Tetragonal BaCr2Sb2S from first principles

BaCr2Sb2S was built from BaTi2Sb2S (P4/mmm; itself made from BaTi2As2O by substitution) by replacing Ti by Cr.

How was it computed?
VASP relaxed the cell in PBEsol, with PBE PAW potentials (S, Cr_pv, Sb, Ba_sv), a 500 eV cutoff, Gaussian smearing of 0.1 eV. A copy was also relaxed with the machine-learned potential PET-OMat-S.

Computing times, on virtual CPUs of a shared server
Method | k-points | One run
PBEsol (VASP) | 8×8×6 | 2.4 min on 8 CPUs
PET-OMat-S | n/a | under 1 s on 1 CPU
One run is the wall time to compute the 6-atom cell from scratch, at fixed geometry with those k-points, plus any analysis of its bands, orbitals and charges, which differs between methods.

The density of states is a broadened average over interpolated bands, and can be 20% or more from the value at the Fermi level itself. The formation energy's elemental references include the S8 molecule. The spins were started parallel, and another order may lie lower.

Where are the atoms?
The crystal is tetragonal (P4/mmm). Its primitive cell in extended XYZ format, in Å:
6
Lattice="0 3.2999 -3.2999 0 3.2999 3.2999 6.4422 0 0" pbc="T T T"
S 0 3.3 0
Cr 0 1.65 1.65
Cr 0 1.65 -1.65
Sb 1.631 0 0
Sb 4.812 0 0
Ba 3.221 3.3 0

What does the calculation predict?
Property | PBEsol | PET-OMat-S
Formation energy (eV/atom) | −0.484 | −0.477
Spin moment per atom (μB) | 1.15 | n/a
Volume per atom (Å³) | 23.38 | 25.33
Bulk modulus (GPa) | n/a | 58
Density of states at E_F (states/eV per atom) | 0.45 | n/a

It has no band gap in PBEsol.

What is known of its stability?
At 0 K, PET-OMat-S finds no imaginary vibration in a supercell of 48 atoms.